Relaxed structures: Ce2S2Te

One point defect at a time was put into Ce2S2Te: Te vacancy; S-on-Te antisite; O interstitial. The perfect cell has 30 atoms. Its lattice was held, and the atoms relaxed.

A neutral S-on-Te antisite in Ce2S2Te (P-3m1), 30-atom cell, spin-polarized, relaxed in PBE (VASP):
{"group": "P-31m", "cell": {"a": 8.05, "c": 15.382}, "sites": [["Ce", "6k", 0, 0.3224, 0.1273], ["Ce", "6k", 0, 0.3343, 0.6359], ["S", "1a", 0, 0, 0], ["S", "6k", 0, 0.3309, 0.3148], ["S", "6k", 0, 0.3397, 0.8228], ["Te", "1b", 0, 0, 0.5], ["Te", "2c", "1/3", "2/3", 0], ["Te", "2d", "1/3", "2/3", 0.5]]}
